Relaxed structures: Sc3S2

Biaxial strain was applied to Sc3S2 in the (10-10) plane. Positive strain is tensile. The atoms and the rest of the lattice relaxed, so that the only stress is the imposed one.

Sc3S2 (R-3m), relaxed in PBEsol (VASP):
{"group": "R-3m", "cell": {"a": 3.554, "c": 25.943}, "sites": [["S", "6c", 0, 0, 0.3923], ["Sc", "3a", 0, 0, 0], ["Sc", "6c", 0, 0, 0.2159]]}

Sc3S2 (R-3m), -1.5% biaxial strain in the (10-10) plane, relaxed in r2SCAN (VASP):
{"group": "C2/m", "cell": {"a": 6.295, "b": 3.542, "c": 8.929, "beta": 104.25}, "sites": [["S", "4i", 0.1072, 0.5, 0.8238], ["Sc", "2a", 0, 0, 0], ["Sc", "4i", 0.2147, 0, 0.6459]]}

Sc3S2 (R-3m), -1.5% biaxial strain in the (10-10) plane, relaxed in PBEsol (VASP):
{"group": "C2/m", "cell": {"a": 6.233, "b": 3.501, "c": 8.799, "beta": 104.55}, "sites": [["S", "4i", 0.1062, 0.5, 0.8224], ["Sc", "2a", 0, 0, 0], ["Sc", "4i", 0.215, 0, 0.6476]]}

Sc3S2 (R-3m), -3% biaxial strain in the (10-10) plane, relaxed in r2SCAN (VASP):
{"group": "C2/m", "cell": {"a": 6.367, "b": 3.488, "c": 8.834, "beta": 105.31}, "sites": [["S", "4i", 0.1062, 0.5, 0.8231], ["Sc", "2a", 0, 0, 0], ["Sc", "4i", 0.2144, 0, 0.646]]}

Sc3S2 (R-3m), -3% biaxial strain in the (10-10) plane, relaxed in PBEsol (VASP):
{"group": "C2/m", "cell": {"a": 6.322, "b": 3.448, "c": 8.717, "beta": 105.9}, "sites": [["S", "4i", 0.1047, 0.5, 0.8217], ["Sc", "2a", 0, 0, 0], ["Sc", "4i", 0.2143, 0, 0.6478]]}

Sc3S2 (R-3m), -4.5% biaxial strain in the (10-10) plane, relaxed in r2SCAN (VASP):
{"group": "C2/m", "cell": {"a": 6.451, "b": 3.434, "c": 8.747, "beta": 106.55}, "sites": [["S", "4i", 0.105, 0.5, 0.8223], ["Sc", "2a", 0, 0, 0], ["Sc", "4i", 0.2141, 0, 0.6465]]}

Sc3S2 (R-3m), -4.5% biaxial strain in the (10-10) plane, relaxed in PBEsol (VASP):
{"group": "C2/m", "cell": {"a": 6.427, "b": 3.394, "c": 8.643, "beta": 107.35}, "sites": [["S", "4i", 0.1036, 0.5, 0.821], ["Sc", "2a", 0, 0, 0], ["Sc", "4i", 0.2144, 0, 0.6487]]}

Sc3S2 (R-3m), -4.5% biaxial strain in the (10-10) plane, other dimensions held, relaxed in r2SCAN (VASP):
{"group": "C2/m", "cell": {"a": 6.228, "b": 3.434, "c": 8.645, "beta": 103.9}, "sites": [["S", "4i", 0.1083, 0.5, 0.8219], ["Sc", "2a", 0, 0, 0], ["Sc", "4i", 0.2172, 0, 0.6439]]}

Sc3S2 (R-3m), -4.5% biaxial strain in the (10-10) plane, other dimensions held, relaxed in PBEsol (VASP):
{"group": "C2/m", "cell": {"a": 6.156, "b": 3.394, "c": 8.51, "beta": 103.95}, "sites": [["S", "4i", 0.1079, 0.5, 0.8204], ["Sc", "2a", 0, 0, 0], ["Sc", "4i", 0.2182, 0, 0.6444]]}
